ZrIr2Au (P4/mmm)

This crystal was modelled from ZrIr2Pt (P4/mmm) by replacing Pt by Au.

r2SCAN: meta-GGA DFT (VASP), gave the structure
PBEsol: plane-wave DFT (VASP), relaxed for itself
RPA@r2SCAN: random-phase approximation (VASP), at the r2SCAN geometry

Computing times, on virtual CPUs of a shared Intel Xeon server
Method | k-points | One run
r2SCAN (VASP) | 9×9×9 | not given
r2SCAN (GPAW) | 9×9×9 | 1.9 min on 4 CPUs
PBEsol (VASP) | 9×9×9 | not given
OFR2 (VASP) | 9×9×9 | not given
LAK (VASP) | 9×9×9 | not given
RPA@r2SCAN (VASP) | n/a | not given
One run is the wall time to compute the 4-atom cell from scratch, at fixed geometry with those k-points, plus any analysis of its bands, orbitals and charges, which differs between methods. The RPA's time for a cell covers about twenty starts of its program, on the primitive cell and several k-meshes, which count as one run.

The RPA's numerical error is about 5 meV per atom in a crystal with a clear gap and 15 in one without, or at times three times that, so it doesn't resolve smaller differences. The density of states is a broadened average over interpolated bands, and can be 20% or more from the value at the Fermi level itself.

data_ZrIr2Au
_symmetry_space_group_name_H-M 'P4/mmm'
_symmetry_Int_Tables_number 123
_cell_length_a 4.097
_cell_length_b 4.097
_cell_length_c 3.864
_cell_angle_alpha 90
_cell_angle_beta 90
_cell_angle_gamma 90
loop_
_atom_site_label
_atom_site_fract_x
_atom_site_fract_y
_atom_site_fract_z
Zr1 0 0 0
Ir1 0 0.5 0.5
Au1 0.5 0.5 0

Property | Method and value
Formation energy (eV/atom) | r2SCAN gives −0.626, PBEsol gives −0.589, RPA@r2SCAN gives −0.595
Volume per atom (Å³) | r2SCAN gives 16.21, PBEsol gives 15.88
Bulk modulus (GPa) | r2SCAN gives 247, PBEsol gives 256
Density of states at E_F (states/eV per atom) | r2SCAN gives 0.74, PBEsol gives 0.74
Shear modulus (GPa) | r2SCAN gives 118, PBEsol gives 124
Debye temperature from elasticity (K) | r2SCAN gives 344, PBEsol gives 351

It has no band gap in r2SCAN, and the states at the Fermi level are mainly Ir d. The hybrid HSE06 in the program VASP has no result, as it failed a test of convergence.

At 0 K, PBEsol finds no imaginary vibration at the zone centre.